Crystal record: AgInNF (P3m1)

This crystal was built from AgAlNF (P3m1; itself made from ZnO by substitution) by replacing Al by In.

The geometry is from PBE+D3(BJ) (GPAW, 850 eV cutoff) under symmetry constraints.

Computing times, on virtual CPUs of a shared server
Method | k-points | One run
PBE+D3(BJ) (GPAW) | 12×12×6 | 2.7 min on 2 CPUs
One run is the wall time to compute the 4-atom cell from scratch, at fixed geometry with those k-points, plus any analysis of its bands, orbitals and charges, which differs between methods.

A machine-learned potential finds that this structure, once disturbed, distorts and gains at least 301 meV per atom. The density of states is a broadened average over interpolated bands, and can be 20% or more from the value at the Fermi level itself. The Fermi velocity is from interpolated bands, which at times puts it 10 to 20% too low.

Method | Formation energy (eV/atom) | Volume per atom (Å³) | Density of states at E_F (states/eV per atom) | Mean Fermi velocity (10⁵ m/s)
PBE+D3(BJ) | 0.023 | 17.90 | 0.47 | 3.6

It has no band gap in PBE+D3(BJ), and the states at the Fermi level are mainly Ag d and N p.

In PBE+D3(BJ) it is unstable against its elements.

The crystal is trigonal (P3m1). Its primitive cell in extended XYZ format, in Å:
4
Lattice="3.6848 0 0 -1.8424 3.1912 0 0 0 6.0878" pbc="T T T"
N 0 0 5.432
F 1.842 1.064 2.339
In 0 0 3.3
Ag 1.842 1.064 5.734